Relaxed structures: SnGeSiO6

In SnGeSiO6, every Sn atom was replaced by Zr, Hf or W. Each began in the structure of SnGeSiO6, and the atoms and the lattice relaxed within its symmetry.

HfGeSiO6 (P2), unstable to distortion according to a learned potential, relaxed in PBE (GPAW):
{"group": "P2", "cell": {"a": 5.387, "b": 6.173, "c": 5.686, "beta": 117.28}, "sites": [["Ge", "1b", 0, 0.6782, 0.5], ["Hf", "1c", 0.5, 0.3296, 0], ["O", "2e", 0.1839, 0.515, 0.7815], ["O", "2e", 0.2224, 0.8409, 0.4233], ["O", "2e", 0.4293, 0.1444, 0.241], ["Si", "1d", 0.5, 0.9917, 0.5]]}

WGeSiO6 (P2), unstable to distortion according to a learned potential, relaxed in PBE (GPAW):
{"group": "P2", "cell": {"a": 5.463, "b": 5.493, "c": 5.791, "beta": 103.38}, "sites": [["Ge", "1b", 0, 0.605, 0.5], ["O", "2e", 0.2391, 0.8322, 0.4536], ["O", "2e", 0.2405, 0.535, 0.9183], ["O", "2e", 0.4799, 0.168, 0.2656], ["Si", "1d", 0.5, 0.9795, 0.5], ["W", "1c", 0.5, 0.3451, 0]]}
